Relaxed structures: GaAlP2

One point defect at a time was put into GaAlP2: Al-on-P antisite (site 4 of 6); Ga vacancy (site 3 of 3). The perfect cell has 24 atoms. Its lattice was held, and the atoms relaxed.

GaAlP2 (Pm), relaxed in PBEsol (VASP):
{"group": "Pm", "cell": {"a": 6.677, "b": 3.86, "c": 9.445, "beta": 90.04}, "sites": [["Al", "1a", 0.1663, 0, 0.3328], ["Al", "1b", 0.3332, 0.5, 0.667], ["Al", "1b", 0.6671, 0.5, 0.3331], ["Ga", "1a", 0.5, 0, 0.0001], ["Ga", "1a", 0.8332, 0, 0.6673], ["Ga", "1b", 0.9999, 0.5, 0.9993], ["P", "1a", 0.1661, 0, 0.5836], ["P", "1a", 0.5003, 0, 0.25], ["P", "1a", 0.8332, 0, 0.9167], ["P", "1b", 0, 0.5, 0.2491], ["P", "1b", 0.3335, 0.5, 0.9172], ["P", "1b", 0.6672, 0.5, 0.5838]]}

A neutral Al-on-P antisite (site 4 of 6) in GaAlP2 (Pm), 24-atom cell, relaxed in PBEsol (VASP):
24
Lattice="-6.677 3.8599 -0.0024 6.677 3.8599 0.0024 -0.0034 -3.8599 -9.4449" pbc="T T T"
Al -3.377 1.93 -7.174
P -0.016 -0.025 -7.12
P 3.332 1.93 -7.103
P -0.016 3.885 -7.12
Al -0.978 1.93 -6.263
Al 5.547 1.93 -6.283
Al 2.147 0.103 -6.182
Al 2.147 3.757 -6.182
P -1.094 1.93 -3.952
P 2.187 0.034 -3.853
P 5.559 1.93 -3.933
P 2.187 3.826 -3.853
Al -2.223 0.016 -3.187
Al -2.223 3.844 -3.187
Ga 1.1 5.79 -3.134
Ga 1.069 1.93 -3.041
P -2.193 3.826 -0.85
P 4.484 3.894 -0.848
P 1.114 5.79 -0.783
P 1.139 1.93 -0.742
Ga 3.419 1.93 -0.118
Ga 0.011 0.006 -0.028
Ga -3.331 1.93 -0.033
Ga 0.011 3.854 -0.028

A neutral Ga vacancy (site 3 of 3) in GaAlP2 (Pm), 24-atom cell, spin-polarized, relaxed in PBEsol (VASP):
23
Lattice="-6.677 3.8599 -0.0024 6.677 3.8599 0.0024 -0.0034 -3.8599 -9.4449" pbc="T T T"
Ga -3.339 1.93 -9.439
P 0.012 0.011 -7.108
P -3.343 1.93 -7.071
P 3.319 1.93 -7.08
P 0.012 3.849 -7.108
Al -1.101 -1.93 -6.313
Al -1.109 1.93 -6.297
Al 2.218 -0.01 -6.242
Al 2.218 3.87 -6.242
P 2.171 -0.061 -3.869
P -1.107 1.93 -3.923
P 5.561 1.93 -3.936
P 2.171 3.921 -3.869
Ga 1.125 1.93 -3.138
Al -2.241 3.857 -3.14
Al 4.436 3.863 -3.137
P 1.138 5.79 -0.941
P 1.115 1.93 -0.78
P -2.215 3.861 -0.772
P 4.462 3.859 -0.77
Ga -6.644 3.82 -0.052
Ga 0.033 3.899 -0.05
Ga 3.314 5.79 -0.024
